Relaxed structures: FeCr2S4

Hydrostatic pressure was applied to FeCr2S4. The atoms and the lattice relaxed at each pressure.

FeCr2S4 (C2/m), relaxed in r2SCAN-L (VASP):
{"group": "C2/m", "cell": {"a": 11.739, "b": 3.17, "c": 5.708, "beta": 115.59}, "sites": [["Cr", "4i", 0.2399, 0.5, 0.6859], ["Fe", "2a", 0, 0, 0], ["S", "4i", 0.1049, 0, 0.4389], ["S", "4i", 0.1358, 0.5, 0.9772]]}

FeCr2S4 (C2/m), relaxed in r2SCAN+rVV10 (our DFT code):
{"group": "C2/m", "cell": {"a": 11.6, "b": 3.154, "c": 5.676, "beta": 115.48}, "sites": [["Cr", "4i", 0.2389, 0.5, 0.6851], ["Fe", "2a", 0, 0, 0], ["S", "4i", 0.1037, 0, 0.4377], ["S", "4i", 0.1358, 0.5, 0.977]]}

FeCr2S4 (C2/m), relaxed in HSE06 (our DFT code):
{"group": "C2/m", "cell": {"a": 11.51, "b": 3.191, "c": 5.684, "beta": 115.91}, "sites": [["Cr", "4i", 0.238, 0.5, 0.686], ["Fe", "2a", 0, 0, 0], ["S", "4i", 0.1042, 0, 0.4379], ["S", "4i", 0.1358, 0.5, 0.9775]]}

FeCr2S4 (C2/m), relaxed in HSE03 (our DFT code):
{"group": "C2/m", "cell": {"a": 11.527, "b": 3.187, "c": 5.686, "beta": 115.89}, "sites": [["Cr", "4i", 0.2383, 0.5, 0.686], ["Fe", "2a", 0, 0, 0], ["S", "4i", 0.1042, 0, 0.438], ["S", "4i", 0.136, 0.5, 0.9775]]}

FeCr2S4 (C2/m), relaxed in LDA (CP2K):
{"group": "C2/m", "cell": {"a": 11.342, "b": 3.081, "c": 5.582, "beta": 115.21}, "sites": [["Cr", "4i", 0.2387, 0.5, 0.6863], ["Fe", "2a", 0, 0, 0], ["S", "4i", 0.1009, 0, 0.4373], ["S", "4i", 0.1377, 0.5, 0.9778]]}

FeCr2S4 (C2/m), at 3 GPa, relaxed in r2SCAN (our DFT code):
{"group": "C2/m", "cell": {"a": 11.549, "b": 3.145, "c": 5.656, "beta": 115.44}, "sites": [["Cr", "4i", 0.2388, 0.5, 0.6851], ["Fe", "2a", 0, 0, 0], ["S", "4i", 0.1032, 0, 0.4377], ["S", "4i", 0.136, 0.5, 0.9771]]}

FeCr2S4 (C2/m), at 3 GPa, relaxed in PBEsol (our DFT code):
{"group": "C2/m", "cell": {"a": 11.345, "b": 3.081, "c": 5.593, "beta": 115.12}, "sites": [["Cr", "4i", 0.2383, 0.5, 0.6855], ["Fe", "2a", 0, 0, 0], ["S", "4i", 0.0995, 0, 0.4364], ["S", "4i", 0.1379, 0.5, 0.9773]]}

FeCr2S4 (C2/m), at 3 GPa, relaxed in r2SCAN-L (VASP):
{"group": "C2/m", "cell": {"a": 11.631, "b": 3.147, "c": 5.667, "beta": 115.46}, "sites": [["Cr", "4i", 0.2395, 0.5, 0.6861], ["Fe", "2a", 0, 0, 0], ["S", "4i", 0.1036, 0, 0.4386], ["S", "4i", 0.1361, 0.5, 0.9768]]}

FeCr2S4 (C2/m), at 3 GPa, relaxed in r2SCAN+rVV10 (our DFT code):
{"group": "C2/m", "cell": {"a": 11.495, "b": 3.132, "c": 5.637, "beta": 115.37}, "sites": [["Cr", "4i", 0.2385, 0.5, 0.6852], ["Fe", "2a", 0, 0, 0], ["S", "4i", 0.1023, 0, 0.4376], ["S", "4i", 0.1361, 0.5, 0.9769]]}

FeCr2S4 (C2/m), at 3 GPa, relaxed in HSE06 (our DFT code):
{"group": "C2/m", "cell": {"a": 11.381, "b": 3.161, "c": 5.644, "beta": 115.74}, "sites": [["Cr", "4i", 0.2374, 0.5, 0.6857], ["Fe", "2a", 0, 0, 0], ["S", "4i", 0.1018, 0, 0.4372], ["S", "4i", 0.1363, 0.5, 0.9777]]}

FeCr2S4 (C2/m), at 3 GPa, relaxed in HSE03 (our DFT code):
{"group": "C2/m", "cell": {"a": 11.405, "b": 3.157, "c": 5.645, "beta": 115.73}, "sites": [["Cr", "4i", 0.2377, 0.5, 0.6857], ["Fe", "2a", 0, 0, 0], ["S", "4i", 0.102, 0, 0.4374], ["S", "4i", 0.1363, 0.5, 0.9775]]}

FeCr2S4 (C2/m), at 3 GPa, relaxed in LDA (CP2K):
{"group": "C2/m", "cell": {"a": 11.265, "b": 3.062, "c": 5.55, "beta": 115.13}, "sites": [["Cr", "4i", 0.2385, 0.5, 0.6863], ["Fe", "2a", 0, 0, 0], ["S", "4i", 0.0999, 0, 0.4373], ["S", "4i", 0.1379, 0.5, 0.9776]]}

FeCr2S4 (C2/m), at 6 GPa, relaxed in r2SCAN (our DFT code):
{"group": "C2/m", "cell": {"a": 11.453, "b": 3.124, "c": 5.62, "beta": 115.35}, "sites": [["Cr", "4i", 0.2385, 0.5, 0.6853], ["Fe", "2a", 0, 0, 0], ["S", "4i", 0.102, 0, 0.4377], ["S", "4i", 0.1363, 0.5, 0.9768]]}

FeCr2S4 (C2/m), at 6 GPa, relaxed in PBEsol (our DFT code):
{"group": "C2/m", "cell": {"a": 11.268, "b": 3.061, "c": 5.563, "beta": 115.06}, "sites": [["Cr", "4i", 0.2381, 0.5, 0.6856], ["Fe", "2a", 0, 0, 0], ["S", "4i", 0.0984, 0, 0.4363], ["S", "4i", 0.1381, 0.5, 0.977]]}

FeCr2S4 (C2/m), at 6 GPa, relaxed in r2SCAN-L (VASP):
{"group": "C2/m", "cell": {"a": 11.536, "b": 3.125, "c": 5.631, "beta": 115.36}, "sites": [["Cr", "4i", 0.2392, 0.5, 0.6862], ["Fe", "2a", 0, 0, 0], ["S", "4i", 0.1023, 0, 0.4384], ["S", "4i", 0.1363, 0.5, 0.9765]]}

FeCr2S4 (C2/m), at 6 GPa, relaxed in r2SCAN+rVV10 (our DFT code):
{"group": "C2/m", "cell": {"a": 11.405, "b": 3.11, "c": 5.604, "beta": 115.28}, "sites": [["Cr", "4i", 0.2383, 0.5, 0.6853], ["Fe", "2a", 0, 0, 0], ["S", "4i", 0.1011, 0, 0.4375], ["S", "4i", 0.1365, 0.5, 0.9766]]}

FeCr2S4 (C2/m), at 6 GPa, relaxed in HSE06 (our DFT code):
{"group": "C2/m", "cell": {"a": 11.269, "b": 3.134, "c": 5.607, "beta": 115.59}, "sites": [["Cr", "4i", 0.2368, 0.5, 0.6854], ["Fe", "2a", 0, 0, 0], ["S", "4i", 0.0997, 0, 0.4368], ["S", "4i", 0.1368, 0.5, 0.9778]]}

FeCr2S4 (C2/m), at 6 GPa, relaxed in HSE03 (our DFT code):
{"group": "C2/m", "cell": {"a": 11.299, "b": 3.131, "c": 5.608, "beta": 115.59}, "sites": [["Cr", "4i", 0.2372, 0.5, 0.6855], ["Fe", "2a", 0, 0, 0], ["S", "4i", 0.1002, 0, 0.437], ["S", "4i", 0.1367, 0.5, 0.9775]]}

FeCr2S4 (C2/m), at 6 GPa, relaxed in LDA (CP2K):
{"group": "C2/m", "cell": {"a": 11.191, "b": 3.044, "c": 5.522, "beta": 115.07}, "sites": [["Cr", "4i", 0.2383, 0.5, 0.6863], ["Fe", "2a", 0, 0, 0], ["S", "4i", 0.0989, 0, 0.4373], ["S", "4i", 0.1381, 0.5, 0.9773]]}

FeCr2S4 (C2/m), at 12 GPa, relaxed in r2SCAN (our DFT code):
{"group": "C2/m", "cell": {"a": 11.291, "b": 3.084, "c": 5.56, "beta": 115.2}, "sites": [["Cr", "4i", 0.2379, 0.5, 0.6854], ["Fe", "2a", 0, 0, 0], ["S", "4i", 0.0998, 0, 0.4374], ["S", "4i", 0.1368, 0.5, 0.9765]]}

FeCr2S4 (C2/m), at 12 GPa, relaxed in PBEsol (our DFT code):
{"group": "C2/m", "cell": {"a": 11.134, "b": 3.026, "c": 5.509, "beta": 114.96}, "sites": [["Cr", "4i", 0.2376, 0.5, 0.6855], ["Fe", "2a", 0, 0, 0], ["S", "4i", 0.0966, 0, 0.4362], ["S", "4i", 0.1385, 0.5, 0.9765]]}

FeCr2S4 (C2/m), at 12 GPa, relaxed in r2SCAN-L (VASP):
{"group": "C2/m", "cell": {"a": 11.378, "b": 3.086, "c": 5.569, "beta": 115.21}, "sites": [["Cr", "4i", 0.2386, 0.5, 0.6862], ["Fe", "2a", 0, 0, 0], ["S", "4i", 0.1002, 0, 0.4381], ["S", "4i", 0.1367, 0.5, 0.976]]}

FeCr2S4 (C2/m), at 12 GPa, relaxed in r2SCAN+rVV10 (our DFT code):
{"group": "C2/m", "cell": {"a": 11.251, "b": 3.074, "c": 5.545, "beta": 115.16}, "sites": [["Cr", "4i", 0.2377, 0.5, 0.6854], ["Fe", "2a", 0, 0, 0], ["S", "4i", 0.0991, 0, 0.4372], ["S", "4i", 0.1369, 0.5, 0.9764]]}

FeCr2S4 (C2/m), at 12 GPa, relaxed in HSE06 (our DFT code):
{"group": "C2/m", "cell": {"a": 11.094, "b": 3.088, "c": 5.545, "beta": 115.4}, "sites": [["Cr", "4i", 0.2359, 0.5, 0.6848], ["Fe", "2a", 0, 0, 0], ["S", "4i", 0.0965, 0, 0.4362], ["S", "4i", 0.1375, 0.5, 0.9782]]}

FeCr2S4 (C2/m), at 12 GPa, relaxed in HSE03 (our DFT code):
{"group": "C2/m", "cell": {"a": 11.121, "b": 3.087, "c": 5.547, "beta": 115.4}, "sites": [["Cr", "4i", 0.2362, 0.5, 0.685], ["Fe", "2a", 0, 0, 0], ["S", "4i", 0.0971, 0, 0.4363], ["S", "4i", 0.1375, 0.5, 0.9778]]}

FeCr2S4 (C2/m), at 12 GPa, relaxed in LDA (CP2K):
{"group": "C2/m", "cell": {"a": 11.066, "b": 3.011, "c": 5.472, "beta": 114.96}, "sites": [["Cr", "4i", 0.2379, 0.5, 0.6862], ["Fe", "2a", 0, 0, 0], ["S", "4i", 0.0971, 0, 0.4371], ["S", "4i", 0.1386, 0.5, 0.9769]]}
